Relaxed structures: ScGaAlN3

A uniaxial stress strained ScGaAlN3 along [010]. Positive strain is tensile. Indices refer to the conventional cell of the ordered crystal (Imm2). The atoms and the rest of the lattice relaxed, so that the only stress is the imposed one.

ScGaAlN3 (Imm2), relaxed in SCAN+rVV10 (VASP):
{"group": "Imm2", "cell": {"a": 2.998, "b": 4.338, "c": 8.956}, "sites": [["Al", "2a", 0, 0, 0.3325], ["Ga", "2a", 0, 0, 0.6684], ["N", "2b", 0, 0.5, 0.3248], ["N", "2b", 0, 0.5, 0.6809], ["N", "2b", 0, 0.5, 0.9921], ["Sc", "2a", 0, 0, 0.0014]]}

ScGaAlN3 (Imm2), -1.5% uniaxial strain along [010], relaxed in PBEsol (VASP):
{"group": "Imm2", "cell": {"a": 3.013, "b": 4.277, "c": 8.995}, "sites": [["Al", "2a", 0, 0, 0.3329], ["Ga", "2a", 0, 0, 0.6694], ["N", "2b", 0, 0.5, 0.3253], ["N", "2b", 0, 0.5, 0.6795], ["N", "2b", 0, 0.5, 0.9908], ["Sc", "2a", 0, 0, 0.0021]]}

ScGaAlN3 (Imm2), -1.5% uniaxial strain along [010], relaxed in r2SCAN (VASP):
{"group": "Imm2", "cell": {"a": 3.016, "b": 4.287, "c": 9.026}, "sites": [["Al", "2a", 0, 0, 0.3325], ["Ga", "2a", 0, 0, 0.6697], ["N", "2b", 0, 0.5, 0.3247], ["N", "2b", 0, 0.5, 0.6804], ["N", "2b", 0, 0.5, 0.9909], ["Sc", "2a", 0, 0, 0.0018]]}

ScGaAlN3 (Imm2), -1.5% uniaxial strain along [010], relaxed in SCAN+rVV10 (VASP):
{"group": "Imm2", "cell": {"a": 3.01, "b": 4.272, "c": 9.0}, "sites": [["Al", "2a", 0, 0, 0.3324], ["Ga", "2a", 0, 0, 0.6691], ["N", "2b", 0, 0.5, 0.3249], ["N", "2b", 0, 0.5, 0.6806], ["N", "2b", 0, 0.5, 0.9913], ["Sc", "2a", 0, 0, 0.0016]]}

ScGaAlN3 (Imm2), -0.75% uniaxial strain along [010], relaxed in PBEsol (VASP):
{"group": "Imm2", "cell": {"a": 3.007, "b": 4.309, "c": 8.973}, "sites": [["Al", "2a", 0, 0, 0.3329], ["Ga", "2a", 0, 0, 0.669], ["N", "2b", 0, 0.5, 0.3252], ["N", "2b", 0, 0.5, 0.6796], ["N", "2b", 0, 0.5, 0.9913], ["Sc", "2a", 0, 0, 0.0019]]}

ScGaAlN3 (Imm2), -0.75% uniaxial strain along [010], relaxed in r2SCAN (VASP):
{"group": "Imm2", "cell": {"a": 3.01, "b": 4.319, "c": 9.004}, "sites": [["Al", "2a", 0, 0, 0.3325], ["Ga", "2a", 0, 0, 0.6693], ["N", "2b", 0, 0.5, 0.3247], ["N", "2b", 0, 0.5, 0.6805], ["N", "2b", 0, 0.5, 0.9913], ["Sc", "2a", 0, 0, 0.0017]]}

ScGaAlN3 (Imm2), -0.75% uniaxial strain along [010], relaxed in SCAN+rVV10 (VASP):
{"group": "Imm2", "cell": {"a": 3.004, "b": 4.305, "c": 8.975}, "sites": [["Al", "2a", 0, 0, 0.3324], ["Ga", "2a", 0, 0, 0.6685], ["N", "2b", 0, 0.5, 0.3249], ["N", "2b", 0, 0.5, 0.6808], ["N", "2b", 0, 0.5, 0.9919], ["Sc", "2a", 0, 0, 0.0014]]}

ScGaAlN3 (Imm2), +0.75% uniaxial strain along [010], relaxed in PBEsol (VASP):
{"group": "Imm2", "cell": {"a": 2.995, "b": 4.374, "c": 8.934}, "sites": [["Al", "2a", 0, 0, 0.3329], ["Ga", "2a", 0, 0, 0.6685], ["N", "2b", 0, 0.5, 0.3251], ["N", "2b", 0, 0.5, 0.6798], ["N", "2b", 0, 0.5, 0.992], ["Sc", "2a", 0, 0, 0.0018]]}

ScGaAlN3 (Imm2), +0.75% uniaxial strain along [010], relaxed in r2SCAN (VASP):
{"group": "Imm2", "cell": {"a": 2.998, "b": 4.384, "c": 8.965}, "sites": [["Al", "2a", 0, 0, 0.3326], ["Ga", "2a", 0, 0, 0.6687], ["N", "2b", 0, 0.5, 0.3245], ["N", "2b", 0, 0.5, 0.6807], ["N", "2b", 0, 0.5, 0.9919], ["Sc", "2a", 0, 0, 0.0016]]}

ScGaAlN3 (Imm2), +0.75% uniaxial strain along [010], relaxed in SCAN+rVV10 (VASP):
{"group": "Imm2", "cell": {"a": 2.993, "b": 4.37, "c": 8.938}, "sites": [["Al", "2a", 0, 0, 0.3325], ["Ga", "2a", 0, 0, 0.6682], ["N", "2b", 0, 0.5, 0.3247], ["N", "2b", 0, 0.5, 0.6809], ["N", "2b", 0, 0.5, 0.9923], ["Sc", "2a", 0, 0, 0.0014]]}

ScGaAlN3 (Imm2), +1.5% uniaxial strain along [010], relaxed in PBEsol (VASP):
{"group": "Imm2", "cell": {"a": 2.99, "b": 4.407, "c": 8.916}, "sites": [["Al", "2a", 0, 0, 0.3329], ["Ga", "2a", 0, 0, 0.6683], ["N", "2b", 0, 0.5, 0.325], ["N", "2b", 0, 0.5, 0.6799], ["N", "2b", 0, 0.5, 0.9922], ["Sc", "2a", 0, 0, 0.0017]]}

ScGaAlN3 (Imm2), +1.5% uniaxial strain along [010], relaxed in r2SCAN (VASP):
{"group": "Imm2", "cell": {"a": 2.993, "b": 4.417, "c": 8.947}, "sites": [["Al", "2a", 0, 0, 0.3326], ["Ga", "2a", 0, 0, 0.6685], ["N", "2b", 0, 0.5, 0.3244], ["N", "2b", 0, 0.5, 0.6808], ["N", "2b", 0, 0.5, 0.9921], ["Sc", "2a", 0, 0, 0.0016]]}

ScGaAlN3 (Imm2), +1.5% uniaxial strain along [010], relaxed in SCAN+rVV10 (VASP):
{"group": "Imm2", "cell": {"a": 2.987, "b": 4.403, "c": 8.922}, "sites": [["Al", "2a", 0, 0, 0.3326], ["Ga", "2a", 0, 0, 0.6683], ["N", "2b", 0, 0.5, 0.3245], ["N", "2b", 0, 0.5, 0.6809], ["N", "2b", 0, 0.5, 0.9923], ["Sc", "2a", 0, 0, 0.0016]]}

ScGaAlN3 (Imm2), +1.5% uniaxial strain along [010], other dimensions held, relaxed in PBEsol (VASP):
{"group": "Imm2", "cell": {"a": 3.001, "b": 4.407, "c": 8.953}, "sites": [["Al", "2a", 0, 0, 0.3328], ["Ga", "2a", 0, 0, 0.6685], ["N", "2b", 0, 0.5, 0.325], ["N", "2b", 0, 0.5, 0.6798], ["N", "2b", 0, 0.5, 0.992], ["Sc", "2a", 0, 0, 0.0018]]}

ScGaAlN3 (Imm2), +1.5% uniaxial strain along [010], other dimensions held, relaxed in r2SCAN (VASP):
{"group": "Imm2", "cell": {"a": 3.004, "b": 4.417, "c": 8.984}, "sites": [["Al", "2a", 0, 0, 0.3325], ["Ga", "2a", 0, 0, 0.6688], ["N", "2b", 0, 0.5, 0.3244], ["N", "2b", 0, 0.5, 0.6807], ["N", "2b", 0, 0.5, 0.9919], ["Sc", "2a", 0, 0, 0.0016]]}

ScGaAlN3 (Imm2), +1.5% uniaxial strain along [010], other dimensions held, relaxed in SCAN+rVV10 (VASP):
{"group": "Imm2", "cell": {"a": 2.998, "b": 4.403, "c": 8.956}, "sites": [["Al", "2a", 0, 0, 0.3325], ["Ga", "2a", 0, 0, 0.6685], ["N", "2b", 0, 0.5, 0.3245], ["N", "2b", 0, 0.5, 0.6808], ["N", "2b", 0, 0.5, 0.9921], ["Sc", "2a", 0, 0, 0.0015]]}
